Crystal record: CdRh2Al (Fm-3m)

CdRh2Al was modelled from FeRh2In (Fm-3m) by replacing Fe by Cd, then replacing In by Al.

We optimised the atoms and lattice with plane-wave r2SCAN in our DFT code, keeping the symmetry. We then ran RPA@r2SCAN (VASP) on the result. For comparison we relaxed it with the hybrid HSE06 (our DFT code) and PBEsol (our DFT code).

Computing times, on virtual CPUs of a shared Intel Xeon server
Method | k-points | One run
r2SCAN (our DFT code) | 10×10×10 | 88 s on 1 CPU
r2SCAN (VASP) | 10×10×10 | not given
PBEsol (our DFT code) | 10×10×10 | 46 s on 1 CPU
r2SCAN (our DFT code, second run) | 10×10×10 | 46 s on 1 CPU
mBEEF (VASP) | 10×10×10 | not given
HSE06 (our DFT code) | 8×8×8 | 1.7 min on 2 CPUs
HISS (our DFT code) | 8×8×8 | 2 min on 2 CPUs
RPA@r2SCAN (VASP) | n/a | not given
PBEsol+DMFT (w2dynamics) | 16×16×16 | not given
One run is the wall time to compute the 4-atom cell from scratch, at fixed geometry with those k-points, plus any analysis of its bands, orbitals and charges, which differs between methods. The RPA's time for a cell covers about twenty starts of its program, on the primitive cell and several k-meshes, which count as one run. DMFT's k-points and times are for primitive cells, which can have fewer atoms, and one run covers its bands and all the iterations of its loop.

The RPA's numerical error is about 5 meV per atom in a crystal with a clear gap and 15 in one without, or at times three times that, so it doesn't resolve smaller differences. HSE06 tends to make a metal's bands too wide and its moments too large, so a GGA is often nearer to measurement. The density of states is a broadened average over interpolated bands, and can be 20% or more from the value at the Fermi level itself.

{"space_group": "Fm-3m (No. 225)", "abc_angstrom": [6.182, 6.182, 6.182], "angles": [90, 90, 90], "sites": [["Cd", "4a", 0, 0, 0], ["Rh", "8c", 0.25, 0.25, 0.25], ["Al", "4b", 0, 0, 0.5]]}

Formation energy (eV/atom): r2SCAN gives −0.590, HSE06 gives −0.726, PBEsol gives −0.533, RPA@r2SCAN gives −0.561
Volume per atom (Å³): r2SCAN gives 14.77, HSE06 gives 14.70, PBEsol gives 14.58
Bulk modulus (GPa): HSE06 gives 184, PBEsol gives 189
Density of states at E_F (states/eV per atom): r2SCAN gives 0.32, HSE06 gives 0.26, PBEsol gives 0.34
Shear modulus (GPa): HSE06 gives 74, PBEsol gives 71
Debye temperature from elasticity (K): HSE06 gives 374, PBEsol gives 368

It has no band gap in r2SCAN, and the states at the Fermi level are mainly Rh d. It has none in HSE06 or HISS either. Dynamical mean-field theory (PBEsol+DMFT in w2dynamics; U = 4.5 eV and J = 0.67 eV on Rh d) describes the paramagnet at 600 K. Such results depend on U and J. The paramagnet is a Fermi liquid. It has a mass enhancement of 1.1 and no large unscreened d moment.

At 0 K, r2SCAN finds no imaginary vibration at the zone centre.